Relaxed structures: InB3N4

In InB3N4, every N atom was replaced by P or As. Each began in the structure of InB3N4, and the atoms and the lattice relaxed within its symmetry.

InB3N4 (Cm), relaxed in r2SCAN (VASP):
{"group": "Cm", "cell": {"a": 6.628, "b": 2.632, "c": 9.629, "beta": 102.29}, "sites": [["B", "2a", 0.0031, 0, 0.0019], ["B", "2a", 0.0535, 0.5, 0.2317], ["B", "2a", 0.4605, 0, 0.7742], ["In", "2a", 0.4186, 0.5, 0.4841], ["N", "2a", 0.036, 0, 0.1564], ["N", "2a", 0.0964, 0.5, 0.3866], ["N", "2a", 0.4483, 0.5, 0.7036], ["N", "2a", 0.4889, 0, 0.929]]}

InB3N4 (Cm), relaxed in MS1 (VASP):
{"group": "Cm", "cell": {"a": 6.73, "b": 2.627, "c": 9.621, "beta": 101.14}, "sites": [["B", "2a", 0.0043, 0, 0.002], ["B", "2a", 0.0556, 0.5, 0.2316], ["B", "2a", 0.4594, 0, 0.7745], ["In", "2a", 0.4149, 0.5, 0.4834], ["N", "2a", 0.038, 0, 0.1564], ["N", "2a", 0.0974, 0.5, 0.3864], ["N", "2a", 0.4465, 0.5, 0.704], ["N", "2a", 0.4892, 0, 0.9292]]}

InB3P4 (Cm), relaxed in PBEsol (GPAW):
{"group": "Cm", "cell": {"a": 7.646, "b": 3.26, "c": 12.108, "beta": 105.95}, "sites": [["B", "2a", 0.0217, 0.5, 0.2315], ["B", "2a", 0.4882, 0, 0.7698], ["B", "2a", 0.4918, 0.5, 0.9993], ["In", "2a", 0.404, 0.5, 0.4905], ["P", "2a", 0.0077, 0, 0.1556], ["P", "2a", 0.0259, 0, 0.7023], ["P", "2a", 0.07, 0.5, 0.3936], ["P", "2a", 0.4961, 0, 0.9251]]}

InB3P4 (Cm), relaxed in MS1 (VASP):
{"group": "Cm", "cell": {"a": 8.041, "b": 3.266, "c": 12.072, "beta": 104.0}, "sites": [["B", "2a", 0.0333, 0.5, 0.2347], ["B", "2a", 0.4815, 0, 0.7692], ["B", "2a", 0.4947, 0.5, 0.0007], ["In", "2a", 0.4038, 0.5, 0.4854], ["P", "2a", 0.0078, 0, 0.698], ["P", "2a", 0.0159, 0, 0.1581], ["P", "2a", 0.0803, 0.5, 0.397], ["P", "2a", 0.4882, 0, 0.9246]]}

InB3As4 (Cm), unstable to distortion according to a learned potential, relaxed in r2SCAN (VASP):
{"group": "Cm", "cell": {"a": 9.006, "b": 3.365, "c": 12.634, "beta": 109.22}, "sites": [["As", "2a", 0.0016, 0, 0.1559], ["As", "2a", 0.0407, 0, 0.6995], ["As", "2a", 0.0701, 0.5, 0.4042], ["As", "2a", 0.4913, 0, 0.9208], ["B", "2a", 0.0206, 0.5, 0.2375], ["B", "2a", 0.4923, 0.5, 0.9986], ["B", "2a", 0.499, 0, 0.7679], ["In", "2a", 0.3898, 0.5, 0.4831]]}

InB3As4 (Cm), unstable to distortion according to a learned potential, relaxed in PBEsol (GPAW):
{"group": "Cm", "cell": {"a": 8.812, "b": 3.36, "c": 12.64, "beta": 110.39}, "sites": [["As", "2a", 0.0726, 0.5, 0.0798], ["As", "2a", 0.162, 0, 0.5969], ["As", "2a", 0.3431, 0.5, 0.8458], ["As", "2a", 0.3503, 0, 0.2974], ["B", "2a", 0.2353, 0.5, 0.2318], ["B", "2a", 0.2791, 0, 0.7641], ["B", "2a", 0.4923, 0.5, 0.0026], ["In", "2a", 0.4031, 0, 0.5139]]}

InB3As4 (Cm), unstable to distortion according to a learned potential, relaxed in MS1 (VASP):
{"group": "Cm", "cell": {"a": 9.28, "b": 3.362, "c": 12.601, "beta": 108.5}, "sites": [["As", "2a", 0.0006, 0, 0.157], ["As", "2a", 0.0409, 0, 0.6992], ["As", "2a", 0.0821, 0.5, 0.408], ["As", "2a", 0.4768, 0, 0.9174], ["B", "2a", 0.0267, 0.5, 0.2399], ["B", "2a", 0.4863, 0.5, 0.9979], ["B", "2a", 0.4952, 0, 0.7667], ["In", "2a", 0.3968, 0.5, 0.4815]]}
